Crystal record: Mg2BeHgZn2TeS5 (P1)

Mg2BeHgZn2TeS5 was derived from MgHgZnTe3 (Imm2; itself made from ZnTe by substitution) by replacing 50% of the Hg by Be in an ordered pattern, then replacing 83.3% of the Te by S in an ordered pattern.

How was it computed?
Structure relaxed by r2SCAN in our DFT code. Also run on that structure: the hybrid HSE06 (VASP).

Computing times, on virtual CPUs of a shared AMD EPYC server
Method | k-points | One run
r2SCAN (our DFT code) | 4×4×4 | 2 min on 1 CPU
HSE06 (VASP) | 3×3×3 | not given
One run is the wall time to compute the 12-atom cell from scratch, at fixed geometry with those k-points, plus any analysis of its bands, orbitals and charges, which differs between methods. Semilocal runs correct the energies, forces and stresses of HSE06 (VASP) for a coarse k-mesh, and a single run's time leaves them out.

Spin-orbit coupling is left out of the properties listed below, though the crystal holds Hg and Te. The formation energy's elemental references include the S8 molecule. The HSE06 k-mesh is coarse, which can put its gap about 0.05 eV off.

Where are the atoms?
data_Mg2BeHgZn2TeS5
_symmetry_space_group_name_H-M 'P1'
_symmetry_Int_Tables_number 1
_cell_length_a 5.638
_cell_length_b 5.639
_cell_length_c 8.713
_cell_angle_alpha 90.56
_cell_angle_beta 108.17
_cell_angle_gamma 90.12
loop_
_atom_site_label
_atom_site_fract_x
_atom_site_fract_y
_atom_site_fract_z
Mg1 0.667 0.4909 0.3276
Mg2 0.1688 0.0037 0.3345
Zn1 0.8054 0.9888 0.6561
Zn2 0.3401 0.5234 0.6627
S1 0.9991 0.7429 0.502
S2 0.5013 0.2601 0.5056
S3 0.637 0.7814 0.8353
Te1 0.1932 0.2194 0.8346
S4 0.3697 0.7785 0.1659
S5 0.8055 0.2106 0.1605
Be1 0.5259 0.9802 0.0147
Hg1 0.9872 0.5202 0.0006

What does the calculation predict?
Property | r2SCAN | HSE06
Band gap (eV) | 1.98 | 2.50
Formation energy (eV/atom) | −1.014 | n/a
Volume per atom (Å³) | 21.93 | n/a
Mean static permittivity | 9.6 | n/a

In r2SCAN the gap is nearly direct in this ordered cell; the valence edge is mainly Te p and S p.

What is known of its stability?
At 0 K, r2SCAN finds no imaginary vibration at the zone centre. Its r2SCAN energy of mixing from Mg2BeHgZn2Te6 and Mg2BeHgZn2S6 in the C2 structure is +12 meV/atom.